Crystal record: TiCo7 (P-6m2)

This crystal was built from TiNi7 (P-6m2) by replacing Ni by Co.

Method
We optimised the atoms and lattice with plane-wave r2SCAN in our DFT code, keeping the symmetry. For comparison we relaxed it with the machine-learned potential PET-OMat-S.

Computing times, on virtual CPUs of a shared AMD EPYC server
Method | k-points | One run
r2SCAN (our DFT code) | 8×8×9 | 2.3 min on 1 CPU
r2SCAN+rVV10 (VASP) | 8×8×9 | not given
MS-B86bl (VASP) | 8×8×9 | not given
PET-OMat-S | n/a | under 1 s on 1 CPU
PBEsol+DMFT (w2dynamics) | 12×10×10 | not given
One run is the wall time to compute the 8-atom cell from scratch, at fixed geometry with those k-points, plus any analysis of its bands, orbitals and charges, which differs between methods. DMFT's k-points and times are for primitive cells, which can have fewer atoms, and one run covers its bands and all the iterations of its loop.

r2SCAN: This metal's shear constants change too much with the k-mesh or smearing to give. r2SCAN tends to overstate a metal's moments. Bulk TiCo7 was computed with parallel spins. At its relaxed geometry under PBEsol, one antiparallel start ends about 30 meV per magnetic atom higher, and no other order was tried. That test may not hold for r2SCAN, which finds much larger moments.

Structure
The crystal is hexagonal (P-6m2). Its primitive cell in JSON:
{"lattice_angstrom": [[5.0148, 0.0, 0.0], [-2.5074, 4.3429, 0.0], [0.0, 0.0, 4.0885]], "species": ["Ti", "Co", "Co", "Co", "Co", "Co", "Co", "Co"], "fractional": [[0.0, 0.0, 0.0], [0.3333, 0.6667, 0.5], [0.4997, 0.5003, 0.0], [0.0006, 0.5003, 0.0], [0.4997, 0.9994, 0.0], [0.8271, 0.1729, 0.5], [0.3458, 0.1729, 0.5], [0.8271, 0.6542, 0.5]]}

Stability
At 0 K, PBEsol in our DFT code finds no imaginary vibration at the zone centre.

Properties
Formation energy (eV/atom): PET-OMat-S gives −0.092
Volume per atom (Å³): PET-OMat-S gives 11.19
Bulk modulus (GPa): PET-OMat-S gives 165

Dynamical mean-field theory (PBEsol+DMFT in w2dynamics; U = 7.3 eV and J = 0.88 eV on Co d; U = 3.7 eV and J = 0.57 eV on Ti d) describes the paramagnet at 600 K. Such results depend on U and J. The paramagnet is a Fermi liquid. It has a mass enhancement of 1.8 and no large unscreened d moment.